Crystal record: YNi2B (P6222)

The starting structure is that of YPt2B (P6222), with Pt replaced by Ni.

Method
VASP relaxed the atoms and the lattice in PBE, with PBE PAW potentials (B, Ni_pv, Y_sv), a 520 eV cutoff, Gaussian smearing of 0.1 eV and 6×6×4 k-points along the computed cell's own vectors. The spins are collinear and spin–orbit coupling is left out, so no moment has an orbital part. An atom's moment is the part within a sphere round it, so the atoms' moments needn't add up to the cell's.

Computing times, on virtual CPUs of a shared server
Method | k-points | Work | Runs | Total CPU time
PBE (VASP) | 6×6×4 | 1 cell of 12 atoms, relaxed | 9 | 3.4 h
A total includes any relaxation, mostly from another method's geometry, and further runs for band edges, spin states, other properties or references, whose cells and meshes can differ.

The PBE formation energy is against the pure elements, each relaxed by the same method, and has no fitted corrections. In a test on known compounds, such values lay typically 0.05 eV per atom from measured enthalpies, and over 0.18 in one case of ten. It doesn't show whether the crystal is stable against other compounds.

Results
Net spin moment of the 12-atom cell: PBE gives 0.00 μB
Formation energy: PBE gives −0.512 eV/atom
Volume: PBE gives 13.54 Å³ per atom

In PBE the state given has no atom with a moment of 0.1 μB or more, and no gap or one of under 0.1 eV. Its spins started with sizes of 1.5 μB on Ni. The crystal was first relaxed from a start with parallel spins, and two other patterns of signs were then tried at that geometry. Both ended with much the same moments as the first. An order that wasn't tried may lie lower. The relaxation kept the symmetry of the atoms and their starting spins. Any distortions of under 0.02 Å were then averaged out.

Structure
The crystal is hexagonal (P6222). Its 12-atom cell in JSON:
{"lattice_angstrom": [[5.0914, 0.0, 0.0], [-2.5457, 4.4093, 0.0], [0.0, 0.0, 7.2401]], "species": ["B", "B", "B", "Ni", "Ni", "Ni", "Ni", "Ni", "Ni", "Y", "Y", "Y"], "fractional": [[0.0, 0.5, 0.1667], [0.5, 0.5, 0.8333], [0.5, 0.0, 0.5], [0.2875, 0.1437, 0.6667], [0.1437, 0.8563, 0.3333], [0.8563, 0.7125, 0.0], [0.8563, 0.1437, 0.3333], [0.1437, 0.2875, 0.0], [0.7125, 0.8563, 0.6667], [0.5, 0.5, 0.3333], [0.0, 0.5, 0.6667], [0.5, 0.0, 0.0]]}

Spin moments in μB, in the same order of atoms:
PBE: 0.00 0.00 0.00 0.00 0.00 0.00 0.00 0.00 0.00 0.00 0.00 0.00